TaVSe5 (Pmma)

This crystal was built from TaVO5 (Pmm2; itself made from Ta2O5 by substitution) by replacing O by Se.

Method
VASP relaxed the cell in LDA, with PBE PAW potentials (V_sv, Se, Ta_pv), a 520 eV cutoff, Gaussian smearing of 0.1 eV.

Computing times, on virtual CPUs of a shared server
Method | k-points | One run
LDA (VASP) | 7×4×4 | 3.8 min on 8 CPUs
One run is the wall time to compute the 14-atom cell from scratch, at fixed geometry with those k-points, plus any analysis of its bands, orbitals and charges, which differs between methods.

A machine-learned potential finds that this structure, once disturbed, distorts and gains at least 138 meV per atom. The density of states is a broadened average over interpolated bands, and can be 20% or more from the value at the Fermi level itself. The spins were started parallel, and another order may lie lower.

Structure
The crystal is orthorhombic (Pmma). Its primitive cell in extended XYZ format, in Å:
14
Lattice="4.8298 0 0 0 8.7511 0 0 0 7.7171" pbc="T T T"
Se 2.415 6.563 0.041
Se 2.415 2.188 0.041
Se 2.415 4.376 4.446
Se 2.415 0 3.352
Se 0 6.188 2.47
Se 0 4.376 6.957
Se 0 1.812 5.329
Se 0 2.564 2.47
Se 0 0 0.841
Se 0 6.939 5.329
V 0 6.563 0.041
V 0 2.188 0.041
Ta 0 4.376 4.38
Ta 0 0 3.418

Properties
Property | LDA
Formation energy (eV/atom) | −0.337
Spin moment per atom (μB) | 0.11
Volume per atom (Å³) | 23.30
Density of states within 0.4 eV of E_F (states/eV per atom) | 0.67

It has no band gap in LDA, and the states at the Fermi level are mainly Se p and V d.